Relaxed structures: Al3AsSb2

In Al3AsSb2, one As atom in 9 was replaced by Ge or Te. All runs used one cell of 54 atoms, in which the atoms and the lattice relaxed.

Al3AsSb2 (I-4m2), relaxed in CAM-B3LYP:
{"group": "I-4m2", "cell": {"a": 4.242, "c": 18.0}, "sites": [["Al", "2a", 0, 0, 0], ["Al", "4e", 0, 0, 0.3254], ["As", "2c", 0, 0.5, 0.25], ["Sb", "4f", 0, 0.5, 0.5873]]}

Ge substituting for As in Al3AsSb2 (I-4m2), 1 in 9, spin-polarized, relaxed in r2SCAN:
{"group": "I-4m2", "cell": {"a": 12.76, "c": 18.038}, "sites": [["Al", "2b", 0, 0, 0.5], ["Al", "4e", 0, 0, 0.1756], ["Al", "8g", 0.1669, 0.1669, 0], ["Al", "8i", 0, 0.3334, 0.175], ["Al", "8i", 0, 0.3337, 0.5009], ["Al", "8i", 0, 0.3338, 0.8225], ["Al", "16j", 0.1666, 0.1668, 0.6748], ["As", "8h", 0.1667, 0.3333, 0.25], ["As", "8i", 0, 0.1654, 0.7498], ["Ge", "2d", 0, 0.5, 0.75], ["Sb", "4f", 0, 0.5, 0.0873], ["Sb", "8i", 0, 0.1664, 0.0875], ["Sb", "8i", 0, 0.1672, 0.4129], ["Sb", "16j", 0.1658, 0.3327, 0.9122]]}

Ge substituting for As in Al3AsSb2 (I-4m2), 1 in 9, spin-polarized, relaxed in PBEsol:
{"group": "I-4m2", "cell": {"a": 12.73, "c": 17.985}, "sites": [["Al", "2b", 0, 0, 0.5], ["Al", "4e", 0, 0, 0.1757], ["Al", "8g", 0.167, 0.167, 0], ["Al", "8i", 0, 0.3334, 0.1751], ["Al", "8i", 0, 0.3337, 0.501], ["Al", "8i", 0, 0.3338, 0.8223], ["Al", "16j", 0.1666, 0.1668, 0.6748], ["As", "8h", 0.1667, 0.3333, 0.25], ["As", "8i", 0, 0.1654, 0.7498], ["Ge", "2d", 0, 0.5, 0.75], ["Sb", "4f", 0, 0.5, 0.0873], ["Sb", "8i", 0, 0.1664, 0.0875], ["Sb", "8i", 0, 0.1673, 0.4129], ["Sb", "16j", 0.1656, 0.3326, 0.912]]}

Te substituting for As in Al3AsSb2 (I-4m2), 1 in 9, relaxed in r2SCAN:
{"group": "I-4m2", "cell": {"a": 12.817, "c": 18.032}, "sites": [["Al", "2b", 0, 0, 0.5], ["Al", "4e", 0, 0, 0.1747], ["Al", "8g", 0.1663, 0.1663, 0], ["Al", "8i", 0, 0.3172, 0.8307], ["Al", "8i", 0, 0.3335, 0.175], ["Al", "8i", 0, 0.3342, 0.4999], ["Al", "16j", 0.1654, 0.1683, 0.3245], ["As", "8h", 0.166, 0.334, 0.25], ["As", "8i", 0, 0.1629, 0.7484], ["Sb", "4f", 0, 0.5, 0.0876], ["Sb", "8i", 0, 0.1669, 0.0875], ["Sb", "8i", 0, 0.1671, 0.413], ["Sb", "16j", 0.167, 0.3311, 0.5871], ["Te", "2d", 0, 0.5, 0.75]]}

Te substituting for As in Al3AsSb2 (I-4m2), 1 in 9, relaxed in PBEsol:
{"group": "I-4m2", "cell": {"a": 12.788, "c": 17.976}, "sites": [["Al", "2b", 0, 0, 0.5], ["Al", "4e", 0, 0, 0.1747], ["Al", "8g", 0.1664, 0.1664, 0], ["Al", "8i", 0, 0.3173, 0.8307], ["Al", "8i", 0, 0.3334, 0.175], ["Al", "8i", 0, 0.3343, 0.4999], ["Al", "16j", 0.1653, 0.1684, 0.3244], ["As", "8h", 0.1659, 0.3341, 0.25], ["As", "8i", 0, 0.1627, 0.7482], ["Sb", "4f", 0, 0.5, 0.0877], ["Sb", "8i", 0, 0.1669, 0.0875], ["Sb", "8i", 0, 0.1671, 0.413], ["Sb", "16j", 0.1669, 0.3309, 0.5871], ["Te", "2d", 0, 0.5, 0.75]]}

Te substituting for As in Al3AsSb2 (I-4m2), 1 in 9, relaxed in HSE06:
{"group": "I-4m2", "cell": {"a": 12.81, "c": 18.032}, "sites": [["Al", "2b", 0, 0, 0.5], ["Al", "4e", 0, 0, 0.1746], ["Al", "8g", 0.1663, 0.1663, 0], ["Al", "8i", 0, 0.3176, 0.8308], ["Al", "8i", 0, 0.3334, 0.1749], ["Al", "8i", 0, 0.3342, 0.4998], ["Al", "16j", 0.1655, 0.1682, 0.3247], ["As", "8h", 0.166, 0.334, 0.25], ["As", "8i", 0, 0.163, 0.7484], ["Sb", "4f", 0, 0.5, 0.0875], ["Sb", "8i", 0, 0.1669, 0.0874], ["Sb", "8i", 0, 0.167, 0.413], ["Sb", "16j", 0.167, 0.3311, 0.5869], ["Te", "2d", 0, 0.5, 0.75]]}
